Li2CrInO4 (C2/m)

Li2CrInO4 was built from Cu2CrGaO4 (P-3m1) by replacing Ga by In, then replacing Cu by Li.

Method
We optimised the atoms and lattice with plane-wave PBEsol in our DFT code, keeping the symmetry. We then ran evGW@r2SCAN (VASP) and optB86b-vdW+U (VASP; U = 3.5 eV on Cr d, U = 7 eV on Cu d) on the result.

Computing times, on virtual CPUs of a shared AMD EPYC server
Method | k-points | One run
PBEsol (our DFT code) | 8×5×2 | 57 s on 1 CPU
optB86b-vdW+U (VASP) | 8×5×2 | not given
r2SCAN (our DFT code) | 8×5×2 | 49 s on 1 CPU
TM (VASP) | 8×5×2 | not given
r2SCAN0 (VASP) | 4×3×1 | not given
HSE06 (VASP) | 4×3×1 | not given
evGW@r2SCAN (VASP) | 3×2×1 | not given
PBEsol+DMFT (w2dynamics) | 12×12×4 | not given
One run is the wall time to compute the 16-atom cell from scratch, at fixed geometry with those k-points, plus any analysis of its bands, orbitals and charges, which differs between methods. DMFT's k-points and times are for primitive cells, which can have fewer atoms, and one run covers its bands and all the iterations of its loop.

The cell's proportions changed by 89% as it relaxed. A machine-learned potential finds that this structure, once disturbed, distorts and gains at least 9 meV per atom. The evGW@r2SCAN gap is rough, as its basis and k-mesh aren't fully converged. evGW@r2SCAN tends to overestimate gaps. Bulk Li2CrInO4 was computed with one antiparallel order, which can lower its symmetry. At its relaxed geometry under PBEsol, the parallel order ends about 35 meV per magnetic atom higher, and no other order was tried.

Structure
Monoclinic, C2/m (No. 12), with a = 5.183 Å, b = 3.030 Å, c = 10.113 Å, β = 98.7°
O 4i (0.374, 0, 0.1293), 4i (0.195, 0, 0.6031)
Cr 2d (0, 1/2, 1/2)
Li 4i (0.100, 0, 0.2674)
In 2a (0, 0, 0)

Properties
Property | Method and value
Band gap (eV) | PBEsol gives 1.28, evGW@r2SCAN gives 4.31, optB86b-vdW+U gives 2.78
Formation energy (eV/atom) | PBEsol gives −1.850
Volume per atom (Å³) | PBEsol gives 9.81
Harmonic-mean electron mass (m_e) | PBEsol gives 0.537

In PBEsol the gap is indirect; the valence edge is mainly Cr d and O p; the conduction edge is mainly In s, O p and O s. r2SCAN0 typically makes a semiconductor's gap 0.7 eV too wide. The hybrid r2SCAN0 in the program VASP disagrees on the band gap, giving 5.65 eV. Dynamical mean-field theory (PBEsol+DMFT in w2dynamics; U = 5.7 eV and J = 0.7 eV on Cr d; a static U of 8 eV on O p) describes the paramagnet at 600 K. Such results depend on U and J, and a gap is typically 0.6 eV off. The paramagnet is an insulator, whose states are 80% Cr d just below the gap and 83% just above. It has a gap of about 3.0 eV and unscreened d moments of up to 2.9 μB.

Stability
At 0 K, PBEsol finds it unstable against strain.